Relaxed structures: PdAl

In PdAl, one Al atom in 16 was replaced by Li, Co or Cu. All runs used one cell of 32 atoms, in which the atoms and the lattice relaxed.

PdAl (Pm-3m), relaxed in HSEsol:
{"group": "Pm-3m", "cell": {"a": 3.032}, "sites": [["Al", "1b", 0.5, 0.5, 0.5], ["Pd", "1a", 0, 0, 0]]}

Li substituting for Al in PdAl (Pm-3m), 1 in 16, relaxed in r2SCAN:
{"group": "Fm-3m", "cell": {"a": 12.19}, "sites": [["Al", "4a", 0, 0, 0], ["Al", "8c", 0.25, 0.25, 0.25], ["Al", "24d", 0, 0.25, 0.25], ["Al", "24e", 0, 0, 0.2527], ["Li", "4b", 0, 0, 0.5], ["Pd", "32f", 0.1245, 0.1245, 0.1245], ["Pd", "32f", 0.1269, 0.1269, 0.3731]]}

Li substituting for Al in PdAl (Pm-3m), 1 in 16, relaxed in PBEsol:
{"group": "Fm-3m", "cell": {"a": 12.153}, "sites": [["Al", "4a", 0, 0, 0], ["Al", "8c", 0.25, 0.25, 0.25], ["Al", "24d", 0, 0.25, 0.25], ["Al", "24e", 0, 0, 0.2535], ["Li", "4b", 0, 0, 0.5], ["Pd", "32f", 0.1244, 0.1244, 0.1244], ["Pd", "32f", 0.127, 0.127, 0.373]]}

Li substituting for Al in PdAl (Pm-3m), 1 in 16, relaxed in r2SCAN+rVV10:
{"group": "Fm-3m", "cell": {"a": 12.157}, "sites": [["Al", "4a", 0, 0, 0], ["Al", "8c", 0.25, 0.25, 0.25], ["Al", "24d", 0, 0.25, 0.25], ["Al", "24e", 0, 0, 0.2527], ["Li", "4b", 0, 0, 0.5], ["Pd", "32f", 0.1246, 0.1246, 0.1246], ["Pd", "32f", 0.1267, 0.1267, 0.3733]]}

Li substituting for Al in PdAl (Pm-3m), 1 in 16, relaxed in HSE06:
{"group": "Fm-3m", "cell": {"a": 12.198}, "sites": [["Al", "4a", 0, 0, 0], ["Al", "8c", 0.25, 0.25, 0.25], ["Al", "24d", 0, 0.25, 0.25], ["Al", "24e", 0, 0, 0.253], ["Li", "4b", 0, 0, 0.5], ["Pd", "32f", 0.1245, 0.1245, 0.1245], ["Pd", "32f", 0.1271, 0.1271, 0.3729]]}

Li substituting for Al in PdAl (Pm-3m), 1 in 16, relaxed in HSEsol:
{"group": "Fm-3m", "cell": {"a": 12.111}, "sites": [["Al", "4a", 0, 0, 0], ["Al", "8c", 0.25, 0.25, 0.25], ["Al", "24d", 0, 0.25, 0.25], ["Al", "24e", 0, 0, 0.2531], ["Li", "4b", 0, 0, 0.5], ["Pd", "32f", 0.1245, 0.1245, 0.1245], ["Pd", "32f", 0.127, 0.127, 0.373]]}

Co substituting for Al in PdAl (Pm-3m), 1 in 16, spin-polarized, relaxed in r2SCAN:
{"group": "Fm-3m", "cell": {"a": 12.198}, "sites": [["Al", "4a", 0, 0, 0], ["Al", "8c", 0.25, 0.25, 0.25], ["Al", "24d", 0, 0.25, 0.25], ["Al", "24e", 0, 0, 0.2522], ["Co", "4b", 0, 0, 0.5], ["Pd", "32f", 0.1245, 0.1245, 0.1245], ["Pd", "32f", 0.1266, 0.1266, 0.3734]]}

Co substituting for Al in PdAl (Pm-3m), 1 in 16, spin-polarized, relaxed in PBEsol:
{"group": "Fm-3m", "cell": {"a": 12.141}, "sites": [["Al", "4a", 0, 0, 0], ["Al", "8c", 0.25, 0.25, 0.25], ["Al", "24d", 0, 0.25, 0.25], ["Al", "24e", 0, 0, 0.2573], ["Co", "4b", 0, 0, 0.5], ["Pd", "32f", 0.1235, 0.1235, 0.1235], ["Pd", "32f", 0.1272, 0.1272, 0.3728]]}

Co substituting for Al in PdAl (Pm-3m), 1 in 16, spin-polarized, relaxed in r2SCAN+rVV10:
{"group": "Fm-3m", "cell": {"a": 12.165}, "sites": [["Al", "4a", 0, 0, 0], ["Al", "8c", 0.25, 0.25, 0.25], ["Al", "24d", 0, 0.25, 0.25], ["Al", "24e", 0, 0, 0.2521], ["Co", "4b", 0, 0, 0.5], ["Pd", "32f", 0.1245, 0.1245, 0.1245], ["Pd", "32f", 0.1265, 0.1265, 0.3735]]}

Co substituting for Al in PdAl (Pm-3m), 1 in 16, spin-polarized, relaxed in HSE06:
{"group": "Fm-3m", "cell": {"a": 12.209}, "sites": [["Al", "4a", 0, 0, 0], ["Al", "8c", 0.25, 0.25, 0.25], ["Al", "24d", 0, 0.25, 0.25], ["Al", "24e", 0, 0, 0.2528], ["Co", "4b", 0, 0, 0.5], ["Pd", "32f", 0.1242, 0.1242, 0.1242], ["Pd", "32f", 0.1275, 0.1275, 0.3725]]}

Co substituting for Al in PdAl (Pm-3m), 1 in 16, spin-polarized, relaxed in HSEsol:
{"group": "Fm-3m", "cell": {"a": 12.12}, "sites": [["Al", "4a", 0, 0, 0], ["Al", "8c", 0.25, 0.25, 0.25], ["Al", "24d", 0, 0.25, 0.25], ["Al", "24e", 0, 0, 0.2528], ["Co", "4b", 0, 0, 0.5], ["Pd", "32f", 0.1243, 0.1243, 0.1243], ["Pd", "32f", 0.1272, 0.1272, 0.3728]]}

Cu substituting for Al in PdAl (Pm-3m), 1 in 16, relaxed in r2SCAN:
{"group": "Fm-3m", "cell": {"a": 12.188}, "sites": [["Al", "4a", 0, 0, 0], ["Al", "8c", 0.25, 0.25, 0.25], ["Al", "24d", 0, 0.25, 0.25], ["Al", "24e", 0, 0, 0.2541], ["Cu", "4b", 0, 0, 0.5], ["Pd", "32f", 0.1242, 0.1242, 0.1242], ["Pd", "32f", 0.1271, 0.1271, 0.3729]]}

Cu substituting for Al in PdAl (Pm-3m), 1 in 16, relaxed in PBEsol:
{"group": "Fm-3m", "cell": {"a": 12.15}, "sites": [["Al", "4a", 0, 0, 0], ["Al", "8c", 0.25, 0.25, 0.25], ["Al", "24d", 0, 0.25, 0.25], ["Al", "24e", 0, 0, 0.2547], ["Cu", "4b", 0, 0, 0.5], ["Pd", "32f", 0.1241, 0.1241, 0.1241], ["Pd", "32f", 0.1271, 0.1271, 0.3729]]}

Cu substituting for Al in PdAl (Pm-3m), 1 in 16, relaxed in r2SCAN+rVV10:
{"group": "Fm-3m", "cell": {"a": 12.154}, "sites": [["Al", "4a", 0, 0, 0], ["Al", "8c", 0.25, 0.25, 0.25], ["Al", "24d", 0, 0.25, 0.25], ["Al", "24e", 0, 0, 0.2541], ["Cu", "4b", 0, 0, 0.5], ["Pd", "32f", 0.1242, 0.1242, 0.1242], ["Pd", "32f", 0.127, 0.127, 0.373]]}

Cu substituting for Al in PdAl (Pm-3m), 1 in 16, relaxed in HSE06:
{"group": "Fm-3m", "cell": {"a": 12.198}, "sites": [["Al", "4a", 0, 0, 0], ["Al", "8c", 0.25, 0.25, 0.25], ["Al", "24d", 0, 0.25, 0.25], ["Al", "24e", 0, 0, 0.255], ["Cu", "4b", 0, 0, 0.5], ["Pd", "32f", 0.1239, 0.1239, 0.1239], ["Pd", "32f", 0.1279, 0.1279, 0.3721]]}

Cu substituting for Al in PdAl (Pm-3m), 1 in 16, relaxed in HSEsol:
{"group": "Fm-3m", "cell": {"a": 12.109}, "sites": [["Al", "4a", 0, 0, 0], ["Al", "8c", 0.25, 0.25, 0.25], ["Al", "24d", 0, 0.25, 0.25], ["Al", "24e", 0, 0, 0.2549], ["Cu", "4b", 0, 0, 0.5], ["Pd", "32f", 0.124, 0.124, 0.124], ["Pd", "32f", 0.1276, 0.1276, 0.3724]]}
